Monoclinic AgBi2S3Br from first principles

The starting structure is that of AgBi2Se3Cl (P2_1/m), with Se replaced by S and Cl replaced by Br.

Method
PBEsol: plane-wave DFT (GPAW), gave the structure
HSE06@PBE: hybrid DFT (GPAW), at the PBEsol geometry
SevenNet-l3i5: machine-learned potential, relaxed for itself

Computing times, on virtual CPUs of a shared server
Method | k-points | One run
PBEsol (GPAW) | 3×6×2 | 2.2 min on 6 CPUs
rSCAN (VASP) | 3×6×2 | not given
HSE06@PBE (GPAW) | 2×3×1 | 77 s on 4 CPUs
SevenNet-l3i5 | n/a | under 1 s on 1 CPU
One run is the wall time to compute the 14-atom cell from scratch, at fixed geometry with those k-points, plus any analysis of its bands, orbitals and charges, which differs between methods.

Spin-orbit coupling is left out of the properties listed below, though the crystal holds Bi. The formation energy's elemental references include the Br2 molecule and the S8 molecule.

Structure
{"space_group": "P21/m (No. 11)", "abc_angstrom": [7.706, 3.981, 10.863], "angles": [90, 101.93, 90], "sites": [["S", "2e", 0.8131, 0.25, 0.3444], ["S", "2e", 0.0476, 0.75, 0.1481], ["S", "2e", 0.3163, 0.25, 0.4112], ["Br", "2e", 0.4076, 0.25, 0.1088], ["Ag", "2e", 0.0626, 0.75, 0.4053], ["Bi", "2e", 0.8192, 0.25, 0.0803], ["Bi", "2e", 0.4522, 0.25, 0.6507]]}

Stability
At 0 K, PBEsol finds no imaginary vibration at the zone centre.

Properties
Property | Method and value
Band gap (eV) | PBEsol gives 0.58, HSE06@PBE gives 1.41
Formation energy (eV/atom) | PBEsol gives −0.427, SevenNet-l3i5 gives −0.377
Volume per atom (Å³) | PBEsol gives 23.29, SevenNet-l3i5 gives 24.87
Bulk modulus (GPa) | PBEsol gives 57, SevenNet-l3i5 gives 42
Harmonic-mean electron mass (m_e) | PBEsol gives 0.296
Harmonic-mean hole mass (m_e) | PBEsol gives 0.53

In PBEsol the gap is indirect; the valence edge is mainly S p and Ag d.